Crystal record: HfTaV2C4 (Pmm2)

This crystal was modelled from HfTaTi2C4 (Pmm2; itself made from TaC by substitution) by replacing Ti by V.

The geometry is from r2SCAN (VASP, 520 eV cutoff) under symmetry constraints. Values from PBE (VASP) and the machine-learned potential PET-MAD-S 1.6 follow a separate relaxation.

Computing times, on virtual CPUs of a shared server
Method | k-points | One run
r2SCAN (VASP) | 11×8×6 | not given
r2SCAN (GPAW) | 11×8×6 | 2.8 min on 8 CPUs
PBE (VASP) | 11×8×6 | not given
TPSS (VASP) | 11×8×6 | not given
PET-MAD-S 1.6 | n/a | under 1 s on 1 CPU
One run is the wall time to compute the 8-atom cell from scratch, at fixed geometry with those k-points, plus any analysis of its bands, orbitals and charges, which differs between methods.

The density of states is a broadened average over interpolated bands, and can be 20% or more from the value at the Fermi level itself. The formation energy's elemental references include diamond-cubic C.

Property | Method and value
Formation energy (eV/atom) | r2SCAN gives −0.703, PBE gives −0.595, PET-MAD-S 1.6 gives −0.725
Volume per atom (Å³) | r2SCAN gives 10.43, PBE gives 10.50, PET-MAD-S 1.6 gives 10.36
Bulk modulus (GPa) | PET-MAD-S 1.6 gives 241
Density of states at E_F (states/eV per atom) | r2SCAN gives 0.39, PBE gives 0.42

It has no band gap in r2SCAN, and the states at the Fermi level are mainly V d.

At 0 K, PET-MAD-S 1.6 finds no imaginary vibration in a supercell of 32 atoms.

The crystal is orthorhombic (Pmm2). Its primitive cell in POSCAR format:
HfTaV2C4
1.0
3.0815 0 0
0 4.3856 0
0 0 6.1719
C V Hf Ta
4 2 1 1
Direct
0 0.5 0.0122
0.5 0 0.7472
0 0.5 0.4829
0.5 0 0.2605
0 0 0.4891
0.5 0.5 0.2549
0.5 0.5 0.7416
0 0 0.0116